Relaxed structures: Sn3Ge3Se2Te4

In Sn3Ge3Se2Te4, one Ge atom in 6 (site 3 of 3) was replaced by Al, Ga or Sb. All runs used one cell of 24 atoms, in which the atoms and the lattice relaxed.

Sn3Ge3Se2Te4 (P1), relaxed in rVV10:
24
Lattice="-0.0054 8.6552 -0.0035 -2.4781 -4.3289 7.0937 11.7445 -2.1712 0.1956" pbc="T T T"
Sn 0.176 -0.002 0.263
Sn 7.878 -0.005 0.308
Sn 0.173 4.326 0.261
Sn 7.875 4.322 0.306
Sn 4.034 2.16 0.378
Sn 4.031 6.487 0.376
Se 1.15 2.165 1.925
Se 1.147 6.493 1.923
Se 5.043 -0.001 2.015
Se 5.041 4.326 2.013
Te 9.027 -2.167 2.106
Te 9.024 2.16 2.104
Ge -0.929 -2.166 3.65
Ge -0.932 2.162 3.648
Ge 2.88 -0.005 3.662
Ge 2.877 4.323 3.66
Ge 6.72 -2.175 3.847
Ge 6.717 2.153 3.845
Te 3.813 -2.167 5.329
Te 0.025 0 5.311
Te 3.81 2.161 5.328
Te 0.022 4.328 5.309
Te 7.766 -4.335 5.447
Te 7.763 -0.007 5.445

Al substituting for Ge (site 3 of 3) in Sn3Ge3Se2Te4 (P1), 1 in 6, relaxed in rVV10:
24
Lattice="-0.0366 8.6767 -0.021 -2.447 -4.3451 7.0715 11.6215 -2.2182 0.1794" pbc="T T T"
Sn 0.043 4.277 0.218
Sn 0.173 -0.029 0.261
Sn 7.801 -0.034 0.284
Sn 7.769 4.304 0.296
Sn 3.969 2.169 0.364
Sn 4 6.492 0.355
Se 1.131 2.169 1.907
Se 1.142 6.481 1.868
Se 4.991 4.341 1.986
Te 8.957 -2.182 2.09
Se 5.056 0.102 2.074
Te 8.857 2.156 2.135
Ge -0.913 -2.191 3.644
Ge 2.822 -0.026 3.625
Ge -0.942 2.154 3.648
Ge 2.804 4.334 3.608
Ge 6.646 -2.252 3.843
Al 6.485 1.992 3.781
Te 3.835 2.157 5.233
Te 3.781 -2.175 5.294
Te 0.041 0.032 5.338
Te 0.033 4.354 5.274
Te 7.683 -4.436 5.367
Te 7.667 -0.04 5.398

Al substituting for Ge (site 3 of 3) in Sn3Ge3Se2Te4 (P1), 1 in 6, relaxed in r2SCAN+rVV10:
24
Lattice="-0.0248 8.491 -0.0137 -2.4145 -4.2498 6.8918 11.3846 -2.1558 0.1547" pbc="T T T"
Sn 0.151 -0.026 0.244
Sn 0.042 4.192 0.198
Sn 7.647 -0.021 0.263
Sn 3.887 2.122 0.338
Sn 7.623 4.229 0.271
Sn 3.918 6.326 0.337
Se 1.089 6.334 1.83
Se 1.091 2.124 1.858
Te 8.788 -2.125 2.038
Se 4.974 0.147 2.046
Se 4.906 4.2 1.967
Te 8.691 2.125 2.072
Ge -0.903 -2.157 3.538
Ge 2.787 -0.005 3.525
Ge -0.919 2.112 3.541
Ge 2.753 4.246 3.522
Al 6.314 1.989 3.618
Ge 6.511 -2.179 3.73
Te 3.749 2.121 5.117
Te 7.499 -4.328 5.216
Te 3.705 -2.12 5.157
Te 0.05 0.043 5.212
Te 7.488 -0.008 5.24
Te 0.041 4.25 5.158

Ga substituting for Ge (site 3 of 3) in Sn3Ge3Se2Te4 (P1), 1 in 6, relaxed in rVV10:
24
Lattice="-0.0014 8.6862 -0.0222 -2.47 -4.3608 7.0396 11.6995 -2.1739 0.2" pbc="T T T"
Sn 0.05 4.32 0.191
Sn 0.182 -0.01 0.266
Sn 7.88 0.01 0.307
Sn 7.887 4.328 0.299
Sn 3.997 6.512 0.348
Sn 4.008 2.174 0.363
Se 1.168 2.162 1.905
Se 1.169 6.512 1.885
Se 5.012 0 1.992
Se 5.019 4.362 1.971
Te 9.013 -2.165 2.099
Te 9.022 2.175 2.102
Ge -0.914 -2.176 3.618
Ge 2.829 -0.019 3.616
Ge -0.907 2.153 3.616
Ge 2.864 4.339 3.61
Ga 6.539 2.128 3.751
Ge 6.727 -2.193 3.873
Te 3.815 -2.175 5.291
Te 0.047 -0.007 5.286
Te 3.802 2.16 5.283
Te 0.039 4.348 5.252
Te 7.773 -4.346 5.43
Te 7.776 -0.036 5.429

Ga substituting for Ge (site 3 of 3) in Sn3Ge3Se2Te4 (P1), 1 in 6, relaxed in r2SCAN+rVV10:
24
Lattice="0.0082 8.4958 -0.0307 -2.4187 -4.2753 6.8538 11.4701 -2.1135 0.2106" pbc="T T T"
Sn 0.055 4.227 0.186
Sn 0.165 -0.012 0.256
Sn 7.72 0.019 0.314
Sn 7.726 4.241 0.305
Sn 3.928 6.375 0.33
Sn 3.917 2.13 0.351
Se 1.144 6.369 1.821
Se 4.919 0.02 1.945
Se 1.137 2.113 1.852
Se 4.924 4.258 1.922
Te 8.856 -2.112 2.064
Te 8.853 2.136 2.064
Ge -0.899 -2.134 3.518
Ge 2.79 -0.014 3.528
Ge -0.89 2.101 3.513
Ge 2.821 4.24 3.52
Ga 6.426 2.084 3.654
Ge 6.603 -2.144 3.781
Te 0.061 -0.007 5.143
Te 3.762 2.113 5.139
Te 0.061 4.242 5.107
Te 3.755 -2.129 5.159
Te 7.617 -4.255 5.292
Te 7.621 -0.028 5.291

Sb substituting for Ge (site 3 of 3) in Sn3Ge3Se2Te4 (P1), 1 in 6, relaxed in rVV10:
24
Lattice="0.0011 8.6823 0.0024 -2.501 -4.3395 7.1326 11.8042 -2.1691 0.1843" pbc="T T T"
Sn 0.193 0.001 0.278
Sn 7.89 -0.013 0.299
Sn 0.263 4.332 0.29
Sn 7.892 4.361 0.299
Sn 4.054 2.169 0.356
Sn 4.017 6.516 0.384
Se 5.048 -0.007 2.022
Se 1.167 2.152 1.955
Te 9.134 2.177 2.045
Se 5.049 4.352 2.019
Se 1.166 6.525 1.955
Te 9.064 -2.167 2.107
Ge -0.931 -2.167 3.677
Ge 2.882 -0.016 3.67
Ge -0.915 2.168 3.665
Ge 2.885 4.361 3.679
Ge 6.733 -2.169 3.825
Sb 6.738 2.167 3.836
Te 0.03 0.004 5.341
Te 0.016 4.344 5.343
Te 3.821 -2.17 5.357
Te 3.786 2.176 5.365
Te 7.807 -4.269 5.503
Te 7.803 -0.068 5.504

Sb substituting for Ge (site 3 of 3) in Sn3Ge3Se2Te4 (P1), 1 in 6, relaxed in r2SCAN+rVV10:
24
Lattice="-0.0041 8.4438 0.0068 -2.4501 -4.2151 6.9756 11.5908 -2.1164 0.184" pbc="T T T"
Sn 0.183 0.004 0.261
Sn 7.751 -0.008 0.325
Sn 3.97 2.103 0.336
Sn 0.209 4.226 0.276
Sn 7.786 4.218 0.309
Sn 3.903 6.334 0.369
Se 1.136 2.101 1.894
Se 1.129 6.345 1.914
Se 4.937 -0.003 1.966
Te 9.035 2.108 2.011
Se 4.936 4.226 1.976
Te 8.927 -2.118 2.077
Ge -0.913 -2.106 3.587
Ge 2.809 -0.005 3.635
Ge -0.878 2.109 3.573
Ge 2.84 4.238 3.617
Sb 6.551 2.112 3.737
Ge 6.628 -2.117 3.75
Te 3.774 -2.112 5.247
Te 0.064 0.009 5.21
Te 0.028 4.225 5.229
Te 3.726 2.121 5.285
Te 7.656 -4.17 5.391
Te 7.67 -0.057 5.375
